Relaxed structures: TiSnS4

In a sheet of strained TiSnS4, one S atom in 24 (next to 1 Sn and 2 Ti) was replaced by P, Cl or As. All runs used one cell of 36 atoms, in which the atoms relaxed at a fixed lattice.

A sheet of TiSnS4, under -3% of biaxial strain in its plane, relaxed in PBE:
36
Lattice="10.3393 6.1165 0 -10.3393 6.1165 0 0 0 15.8912" pbc="T T F"
S -5.17 5.021 6.448
S -1.723 5.021 6.448
S 1.723 5.021 6.448
S 5.17 5.021 6.448
S -1.723 11.138 6.448
S 1.723 11.138 6.448
S -3.446 2.141 6.489
S 0 2.141 6.489
S 3.446 2.141 6.489
S -3.446 8.258 6.489
S 0 8.258 6.489
S 3.446 8.258 6.489
Sn 0 0 7.946
Ti -5.17 3.058 7.946
Ti -1.723 3.058 7.946
Ti 1.723 3.058 7.946
Ti 5.17 3.058 7.946
Sn -6.893 6.117 7.946
Sn -3.446 6.117 7.946
Sn 0 6.117 7.946
Sn 3.446 6.117 7.946
Sn 6.893 6.117 7.946
Ti -1.723 9.175 7.946
Ti 1.723 9.175 7.946
S -1.723 1.095 9.443
S 1.723 1.095 9.443
S -3.446 3.975 9.402
S 0 3.975 9.402
S 3.446 3.975 9.402
S -5.17 7.212 9.443
S -1.723 7.212 9.443
S 1.723 7.212 9.443
S 5.17 7.212 9.443
S -3.446 10.092 9.402
S 0 10.092 9.402
S 3.446 10.092 9.402

P substituting for S (next to 1 Sn and 2 Ti) in a sheet of TiSnS4, under -3% of biaxial strain in its plane, 1 in 24, relaxed in PBE:
36
Lattice="10.3393 6.1165 0 -10.3393 6.1165 0 0 0 15.8912" pbc="T T F"
P 0 3.317 6.066
S -1.62 4.729 6.352
S 1.62 4.729 6.352
S -5.084 4.953 6.447
S 5.084 4.953 6.447
S 0 8.193 6.407
S -1.698 11.139 6.408
S 1.698 11.139 6.408
S -3.452 8.139 6.453
S 3.452 8.139 6.453
S -3.297 2.101 6.565
S 3.297 2.101 6.565
Ti -5.12 9.134 7.836
Ti 5.12 9.134 7.836
Ti -1.715 9.151 7.832
Ti 1.715 9.151 7.832
Sn -6.868 6.079 7.912
Sn 6.868 6.079 7.912
Sn 0 6.155 7.969
Sn -3.504 6.138 8.118
Sn 3.504 6.138 8.118
Sn 0 12.062 8.051
Ti -1.819 3.096 8.239
Ti 1.819 3.096 8.239
S -3.45 10.067 9.323
S 3.45 10.067 9.323
S -1.691 1.08 9.44
S 1.691 1.08 9.44
S -1.702 7.289 9.434
S 1.702 7.289 9.434
S 0 10.002 9.396
S -3.521 3.974 9.492
S 0 4.031 9.486
S 3.521 3.974 9.492
S -5.224 7.264 9.482
S 5.224 7.264 9.482

Cl substituting for S (next to 1 Sn and 2 Ti) in a sheet of TiSnS4, under -3% of biaxial strain in its plane, 1 in 24, relaxed in PBE:
36
Lattice="10.3393 6.1165 0 -10.3393 6.1165 0 0 0 15.8912" pbc="T T F"
S -5.169 5.012 6.425
S 5.169 5.012 6.425
S -3.43 8.247 6.426
S 3.43 8.247 6.426
Cl 0 2.112 6.525
S -3.43 2.163 6.513
S 3.43 2.163 6.513
S -1.715 4.963 6.462
S 1.715 4.963 6.462
S 0 8.222 6.466
S -1.687 11.158 6.469
S 1.687 11.158 6.469
Sn -6.883 6.134 7.928
Sn -3.442 6.12 7.908
Sn 3.442 6.12 7.908
Sn 6.883 6.134 7.928
Ti -5.067 9.162 7.879
Ti -1.697 9.163 7.9
Ti 1.697 9.163 7.9
Ti 5.067 9.162 7.879
Sn 0 6.075 7.971
Ti -1.896 3.13 8.092
Ti 1.896 3.13 8.092
Sn 0 12.151 8.067
S -1.727 1.117 9.449
S 1.727 1.117 9.449
S -3.518 4.002 9.449
S 0 3.951 9.397
S 3.518 4.002 9.449
S -5.15 7.237 9.412
S -1.736 7.231 9.414
S 1.736 7.231 9.414
S 5.15 7.237 9.412
S 0 10.036 9.435
S -3.434 10.099 9.365
S 3.434 10.099 9.365

As substituting for S (next to 1 Sn and 2 Ti) in a sheet of TiSnS4, under -3% of biaxial strain in its plane, 1 in 24, relaxed in PBE:
36
Lattice="10.3393 6.1165 0 -10.3393 6.1165 0 0 0 15.8912" pbc="T T F"
As 0 3.162 5.978
S -1.672 4.726 6.377
S 1.672 4.726 6.377
S -3.459 8.157 6.438
S 0 8.208 6.362
S 3.459 8.157 6.438
S -1.693 11.168 6.425
S 1.693 11.168 6.425
S -5.105 4.957 6.451
S 5.105 4.957 6.451
S -3.3 2.101 6.588
S 3.3 2.101 6.588
Ti -1.703 9.155 7.806
Ti 1.703 9.155 7.806
Sn -6.872 6.079 7.944
Sn 0 6.129 7.875
Sn 6.872 6.079 7.944
Ti -5.101 9.146 7.853
Ti 5.101 9.146 7.853
Sn -3.504 6.143 8.09
Sn 3.504 6.143 8.09
Sn 0 12.106 8.079
Ti -1.853 3.086 8.281
Ti 1.853 3.086 8.281
S -3.429 10.053 9.335
S 3.429 10.053 9.335
S -1.675 7.273 9.381
S 1.675 7.273 9.381
S 0 10.006 9.376
S -1.706 1.082 9.498
S 1.706 1.082 9.498
S -3.547 3.997 9.507
S 0 4.038 9.454
S 3.547 3.997 9.507
S -5.208 7.264 9.484
S 5.208 7.264 9.484
